Relaxed structures: SiSe2

In SiSe2, every Si atom was replaced by Ge or Sn. Each began in the structure of SiSe2, and the atoms and the lattice relaxed within its symmetry.

GeSe2 (Ibam), relaxed in PBE+D3(BJ) (ABINIT):
{"group": "Ibam", "cell": {"a": 6.061, "b": 9.062, "c": 6.139}, "sites": [["Ge", "4b", 0, 0.5, 0.25], ["Se", "8j", 0.2274, 0.366, 0.5]]}

SnSe2 (Ibam), unstable to distortion according to a learned potential, relaxed in PBE+D3(BJ) (ABINIT):
{"group": "Ibam", "cell": {"a": 6.135, "b": 9.242, "c": 6.655}, "sites": [["Se", "8j", 0.242, 0.3599, 0.5], ["Sn", "4b", 0, 0.5, 0.25]]}

GeSe2 (Ibam), held on the lattice of SiSe2, relaxed in PBE+D3(BJ) (ABINIT):
{"group": "Ibam", "cell": {"a": 5.874, "b": 9.446, "c": 5.844}, "sites": [["Ge", "4b", 0, 0.5, 0.25], ["Se", "8j", 0.2349, 0.3645, 0.5]]}
